Relaxed structures: Ba2Au4ZnGe3

One point defect at a time was put into Ba2Au4ZnGe3: Au vacancy (site 1 of 3); Zn-on-Au antisite (site 2 of 3). The perfect cell has 30 atoms. Its lattice was held, and the atoms relaxed.

A neutral Au vacancy (site 1 of 3) in Ba2Au4ZnGe3 (P-4m2), 30-atom cell, relaxed in r2SCAN:
{"group": "C222", "cell": {"a": 6.592, "b": 19.775, "c": 10.43}, "sites": [["Au", "2b", 0, 0.5, 0], ["Au", "4g", 0, 0.162, 0], ["Au", "4g", 0, 0.3212, 0], ["Au", "4k", 0.25, 0.25, 0.3894], ["Au", "8l", 0.2474, 0.4182, 0.6278], ["Ba", "4k", 0.25, 0.25, 0.7427], ["Ba", "8l", 0.243, 0.081, 0.24], ["Ge", "2d", 0, 0, 0.5], ["Ge", "4h", 0, 0.3371, 0.5], ["Ge", "4k", 0.25, 0.25, 0.135], ["Ge", "8l", 0.2308, 0.4107, 0.8823], ["Zn", "2c", 0, 0.5, 0.5], ["Zn", "4h", 0, 0.1615, 0.5]]}

A neutral Au vacancy (site 1 of 3) in Ba2Au4ZnGe3 (P-4m2), 30-atom cell, relaxed in PBEsol:
{"group": "C222", "cell": {"a": 6.522, "b": 19.566, "c": 10.324}, "sites": [["Au", "2b", 0, 0.5, 0], ["Au", "4g", 0, 0.1644, 0], ["Au", "4g", 0, 0.3218, 0], ["Au", "4k", 0.25, 0.25, 0.3893], ["Au", "8l", 0.2478, 0.4185, 0.6298], ["Ba", "4k", 0.25, 0.25, 0.7414], ["Ba", "8l", 0.2438, 0.0813, 0.2408], ["Ge", "2d", 0, 0, 0.5], ["Ge", "4h", 0, 0.3376, 0.5], ["Ge", "4k", 0.25, 0.25, 0.1369], ["Ge", "8l", 0.2335, 0.4112, 0.8826], ["Zn", "2c", 0, 0.5, 0.5], ["Zn", "4h", 0, 0.1611, 0.5]]}

A neutral Zn-on-Au antisite (site 2 of 3) in Ba2Au4ZnGe3 (P-4m2), 30-atom cell, relaxed in r2SCAN:
{"group": "C222", "cell": {"a": 6.592, "b": 19.775, "c": 10.43}, "sites": [["Au", "2a", 0, 0, 0], ["Au", "4g", 0, 0.1653, 0], ["Au", "4g", 0, 0.3361, 0], ["Au", "4k", 0.25, 0.25, 0.3772], ["Au", "8l", 0.2499, 0.0839, 0.6172], ["Ba", "4k", 0.25, 0.25, 0.7534], ["Ba", "8l", 0.2488, 0.0832, 0.2506], ["Ge", "2d", 0, 0, 0.5], ["Ge", "4h", 0, 0.3322, 0.5], ["Ge", "4k", 0.25, 0.25, 0.1235], ["Ge", "8l", 0.2476, 0.4183, 0.8713], ["Zn", "2b", 0, 0.5, 0], ["Zn", "2c", 0, 0.5, 0.5], ["Zn", "4h", 0, 0.1686, 0.5]]}

A neutral Zn-on-Au antisite (site 2 of 3) in Ba2Au4ZnGe3 (P-4m2), 30-atom cell, relaxed in PBEsol:
{"group": "C222", "cell": {"a": 6.522, "b": 19.566, "c": 10.324}, "sites": [["Au", "2a", 0, 0, 0], ["Au", "4g", 0, 0.165, 0], ["Au", "4g", 0, 0.336, 0], ["Au", "4k", 0.25, 0.25, 0.3755], ["Au", "8l", 0.2498, 0.084, 0.6184], ["Ba", "4k", 0.25, 0.25, 0.7526], ["Ba", "8l", 0.2493, 0.0831, 0.2513], ["Ge", "2d", 0, 0, 0.5], ["Ge", "4h", 0, 0.3321, 0.5], ["Ge", "4k", 0.25, 0.25, 0.1236], ["Ge", "8l", 0.2481, 0.4183, 0.8707], ["Zn", "2b", 0, 0.5, 0], ["Zn", "2c", 0, 0.5, 0.5], ["Zn", "4h", 0, 0.1686, 0.5]]}
